Relaxed structures: Sb2Te3

In a sheet of Sb2Te3, every Te atom was replaced by S or Se. Each began in the structure of Sb2Te3, and the atoms and the in-plane lattice relaxed within its symmetry.

A sheet of Sb2S3, unstable to distortion according to a learned potential, relaxed in PBEsol (GPAW):
5
Lattice="3.8553 0 0 -1.9277 3.3388 0 0 0 19.5122" pbc="T T F"
S 0 2.226 6.522
Sb 1.928 1.113 7.96
S 0 0 9.756
Sb 0 2.226 11.552
S 1.928 1.113 12.99

A sheet of Sb2Se3, relaxed in PBEsol (GPAW):
5
Lattice="3.9886 0 0 -1.9943 3.4543 0 0 0 19.85" pbc="T T F"
Se 0 2.303 6.504
Sb 1.994 1.151 8.058
Se 0 0 9.925
Sb 0 2.303 11.792
Se 1.994 1.151 13.346
